Relaxed structures: InAl3As4

In InAl3As4, every As atom was replaced by P or Sb. Each began in the structure of InAl3As4, and the atoms and the lattice relaxed within its symmetry.

InAl3As4 (P-43m), relaxed in BLYP (VASP):
{"group": "P-43m", "cell": {"a": 5.926}, "sites": [["Al", "3d", 0, 0, 0.5], ["As", "4e", 0.239, 0.239, 0.761], ["In", "1b", 0.5, 0.5, 0.5]]}

InAl3As4 (P-43m), relaxed in BEEF-vdW (VASP):
{"group": "P-43m", "cell": {"a": 5.857}, "sites": [["Al", "3d", 0, 0, 0.5], ["As", "4e", 0.2389, 0.2389, 0.7611], ["In", "1b", 0.5, 0.5, 0.5]]}

InAl3P4 (P-43m), relaxed in BLYP (VASP):
{"group": "P-43m", "cell": {"a": 5.682}, "sites": [["Al", "3d", 0, 0, 0.5], ["In", "1b", 0.5, 0.5, 0.5], ["P", "4e", 0.2383, 0.2383, 0.7617]]}

InAl3P4 (P-43m), relaxed in BEEF-vdW (VASP):
{"group": "P-43m", "cell": {"a": 5.615}, "sites": [["Al", "3d", 0, 0, 0.5], ["In", "1b", 0.5, 0.5, 0.5], ["P", "4e", 0.2383, 0.2383, 0.7617]]}

InAl3Sb4 (P-43m), relaxed in BLYP (VASP):
{"group": "P-43m", "cell": {"a": 6.439}, "sites": [["Al", "3d", 0, 0, 0.5], ["In", "1b", 0.5, 0.5, 0.5], ["Sb", "4e", 0.2414, 0.2414, 0.7586]]}

InAl3Sb4 (P-43m), relaxed in BEEF-vdW (VASP):
{"group": "P-43m", "cell": {"a": 6.353}, "sites": [["Al", "3d", 0, 0, 0.5], ["In", "1b", 0.5, 0.5, 0.5], ["Sb", "4e", 0.2412, 0.2412, 0.7588]]}

InAl3P4 (P-43m), held on the lattice of InAl3As4, relaxed in r2SCAN (VASP):
{"group": "P-43m", "cell": {"a": 5.779}, "sites": [["Al", "3d", 0, 0, 0.5], ["In", "1b", 0.5, 0.5, 0.5], ["P", "4e", 0.2395, 0.2395, 0.7605]]}

InAl3P4 (P-43m), held on the lattice of InAl3As4, relaxed in BLYP (VASP):
{"group": "P-43m", "cell": {"a": 5.925}, "sites": [["Al", "3d", 0, 0, 0.5], ["In", "1b", 0.5, 0.5, 0.5], ["P", "4e", 0.2388, 0.2388, 0.7612]]}

InAl3P4 (P-43m), held on the lattice of InAl3As4, relaxed in BEEF-vdW (VASP):
{"group": "P-43m", "cell": {"a": 5.857}, "sites": [["Al", "3d", 0, 0, 0.5], ["In", "1b", 0.5, 0.5, 0.5], ["P", "4e", 0.2387, 0.2387, 0.7613]]}

InAl3P4 (P-43m), held on the lattice of InAl3As4, relaxed in r2SCAN+D3(BJ) (VASP):
{"group": "P-43m", "cell": {"a": 5.752}, "sites": [["Al", "3d", 0, 0, 0.5], ["In", "1b", 0.5, 0.5, 0.5], ["P", "4e", 0.2394, 0.2394, 0.7606]]}
